Relaxed structures: LiPt

In LiPt, every Li atom was replaced by Mg, Cu or Cd. Each began in the structure of LiPt, and the atoms and the lattice relaxed within its symmetry.

LiPt (P-6m2), relaxed in PBEsol (VASP):
{"group": "P-6m2", "cell": {"a": 2.717, "c": 4.212}, "sites": [["Li", "1b", 0, 0, 0.5], ["Pt", "1e", "2/3", "1/3", 0]]}

MgPt (P-6m2), relaxed in PBEsol (VASP):
{"group": "P-6m2", "cell": {"a": 2.941, "c": 4.221}, "sites": [["Mg", "1b", 0, 0, 0.5], ["Pt", "1e", "2/3", "1/3", 0]]}

MgPt (P-6m2), relaxed in PBE (ABINIT):
{"group": "P-6m2", "cell": {"a": 2.999, "c": 4.228}, "sites": [["Mg", "1b", 0, 0, 0.5], ["Pt", "1e", "2/3", "1/3", 0]]}

CuPt (P-6m2), relaxed in PBEsol (VASP):
{"group": "P-6m2", "cell": {"a": 2.688, "c": 4.3}, "sites": [["Cu", "1b", 0, 0, 0.5], ["Pt", "1e", "2/3", "1/3", 0]]}

CdPt (P-6m2), relaxed in PBEsol (VASP):
{"group": "P-6m2", "cell": {"a": 2.911, "c": 4.572}, "sites": [["Cd", "1b", 0, 0, 0.5], ["Pt", "1e", "2/3", "1/3", 0]]}

CdPt (P-6m2), relaxed in PBE (ABINIT):
{"group": "P-6m2", "cell": {"a": 2.975, "c": 4.591}, "sites": [["Cd", "1b", 0, 0, 0.5], ["Pt", "1e", "2/3", "1/3", 0]]}

MgPt (P-6m2), held on the lattice of LiPt, relaxed in PBEsol (VASP):
{"group": "P-6m2", "cell": {"a": 2.717, "c": 4.212}, "sites": [["Mg", "1b", 0, 0, 0.5], ["Pt", "1e", "2/3", "1/3", 0]]}

MgPt (P-6m2), held on the lattice of LiPt, relaxed in PBE (ABINIT):
{"group": "P-6m2", "cell": {"a": 2.762, "c": 4.237}, "sites": [["Mg", "1b", 0, 0, 0.5], ["Pt", "1e", "2/3", "1/3", 0]]}
